Relaxed structures: Zr3Ni

Films of Zr3Ni were cut with (100) or (110) faces. Each has the bulk's composition, and bare surfaces. The in-plane lattice was held at the bulk's, and all atoms relaxed.

The (100) surface of Zr3Ni (Cmcm), 8.0 Å film, relaxed in r2SCAN:
40
Lattice="10.719 0 0 0 9.1829 0 0 0 19.4153" pbc="T T F"
Ni 3.006 2.296 6.51
Ni 7.713 6.887 6.51
Zr 9.28 0.424 6.588
Zr 5.955 2.296 6.623
Zr 9.28 4.168 6.588
Zr 1.439 5.015 6.588
Zr 4.764 6.887 6.623
Zr 1.439 8.759 6.588
Ni 8.232 2.296 7.801
Ni 2.487 6.887 7.801
Zr 3.89 0.469 8.12
Zr 0.89 2.296 8.076
Zr 3.89 4.122 8.12
Zr 6.829 5.061 8.12
Zr 9.829 6.887 8.076
Zr 6.829 8.713 8.12
Zr 9.287 0.531 9.708
Ni 2.937 2.296 9.708
Zr 6.222 2.296 9.708
Zr 9.287 4.06 9.708
Zr 1.432 5.123 9.708
Zr 4.497 6.887 9.708
Ni 7.782 6.887 9.708
Zr 1.432 8.652 9.708
Zr 3.89 0.469 11.296
Zr 0.89 2.296 11.339
Zr 3.89 4.122 11.296
Zr 6.829 5.061 11.296
Zr 9.829 6.887 11.339
Zr 6.829 8.713 11.296
Ni 8.232 2.296 11.614
Ni 2.487 6.887 11.614
Zr 9.28 0.424 12.827
Zr 5.955 2.296 12.792
Zr 9.28 4.168 12.827
Zr 1.439 5.015 12.827
Zr 4.764 6.887 12.792
Zr 1.439 8.759 12.827
Ni 3.006 2.296 12.905
Ni 7.713 6.887 12.905

The (100) surface of Zr3Ni (Cmcm), 8.0 Å film, relaxed in PBEsol:
40
Lattice="10.5332 0 0 0 9.0761 0 0 0 19.4153" pbc="T T F"
Ni 2.953 2.269 6.542
Ni 7.58 6.807 6.542
Zr 9.118 0.39 6.614
Zr 9.118 4.148 6.614
Zr 1.415 4.928 6.614
Zr 1.415 8.686 6.614
Zr 5.866 2.269 6.651
Zr 4.667 6.807 6.651
Ni 8.112 2.269 7.863
Ni 2.422 6.807 7.863
Zr 3.828 0.455 8.136
Zr 0.846 2.269 8.077
Zr 3.828 4.083 8.136
Zr 6.706 4.994 8.136
Zr 9.688 6.807 8.077
Zr 6.706 8.621 8.136
Zr 9.127 0.503 9.708
Ni 2.884 2.269 9.708
Zr 6.096 2.269 9.708
Zr 9.127 4.035 9.708
Zr 1.407 5.041 9.708
Zr 4.437 6.807 9.708
Ni 7.649 6.807 9.708
Zr 1.407 8.573 9.708
Zr 3.828 0.455 11.28
Zr 0.846 2.269 11.338
Zr 3.828 4.083 11.28
Zr 6.706 4.994 11.28
Zr 9.688 6.807 11.338
Zr 6.706 8.621 11.28
Ni 8.112 2.269 11.552
Ni 2.422 6.807 11.552
Zr 9.118 0.39 12.802
Zr 5.866 2.269 12.764
Zr 9.118 4.148 12.802
Zr 1.415 4.928 12.802
Zr 4.667 6.807 12.764
Zr 1.415 8.686 12.802
Ni 2.953 2.269 12.873
Ni 7.58 6.807 12.873

The (110) surface of Zr3Ni (Cmcm), 12.3 Å film, relaxed in r2SCAN:
32
Lattice="9.1829 0 0 0 5.5984 0 0 0 24.454" pbc="T T F"
Zr 5.054 4.83 6.591
Zr 8.721 4.83 6.591
Ni 2.296 3.476 6.89
Zr 6.887 1.777 7.441
Zr 2.296 0.258 7.932
Ni 6.887 4.271 8.055
Zr 0.503 2.918 8.652
Zr 4.089 2.918 8.652
Zr 5.086 0.117 9.578
Zr 8.688 0.117 9.578
Ni 2.296 4.277 10.008
Zr 6.887 2.782 10.376
Zr 2.296 1.15 10.927
Ni 6.887 5.204 11.441
Zr 0.487 3.728 11.783
Zr 4.105 3.728 11.783
Zr 5.078 1.02 12.671
Zr 8.696 1.02 12.671
Ni 2.296 5.142 13.013
Zr 6.887 3.598 13.527
Zr 2.296 1.966 14.078
Ni 6.887 0.471 14.446
Zr 0.495 4.631 14.876
Zr 4.097 4.631 14.876
Zr 5.094 1.83 15.802
Zr 8.68 1.83 15.802
Ni 2.296 0.477 16.399
Zr 6.887 4.49 16.522
Zr 2.296 2.971 17.013
Ni 6.887 1.272 17.564
Zr 0.462 5.516 17.863
Zr 4.129 5.516 17.863

The (110) surface of Zr3Ni (Cmcm), 12.3 Å film, relaxed in PBEsol:
32
Lattice="9.0761 0 0 0 5.5054 0 0 0 24.454" pbc="T T F"
Zr 4.971 4.748 6.641
Zr 8.643 4.748 6.641
Ni 2.269 3.398 6.93
Zr 6.807 1.732 7.483
Zr 2.269 0.266 7.956
Ni 6.807 4.207 8.103
Zr 0.49 2.861 8.681
Zr 4.048 2.861 8.681
Zr 5.016 0.109 9.602
Zr 8.599 0.109 9.602
Ni 2.269 4.202 10.038
Zr 6.807 2.71 10.394
Zr 2.269 1.146 10.929
Ni 6.807 5.12 11.451
Zr 0.453 3.669 11.784
Zr 4.085 3.669 11.784
Zr 4.991 1 12.67
Zr 8.623 1 12.67
Ni 2.269 5.054 13.003
Zr 6.807 3.523 13.525
Zr 2.269 1.959 14.06
Ni 6.807 0.467 14.416
Zr 0.477 4.561 14.852
Zr 4.061 4.561 14.852
Zr 5.028 1.808 15.773
Zr 8.586 1.808 15.773
Ni 2.269 0.462 16.351
Zr 6.807 4.403 16.498
Zr 2.269 2.937 16.971
Ni 6.807 1.272 17.524
Zr 0.433 5.427 17.813
Zr 4.105 5.427 17.813
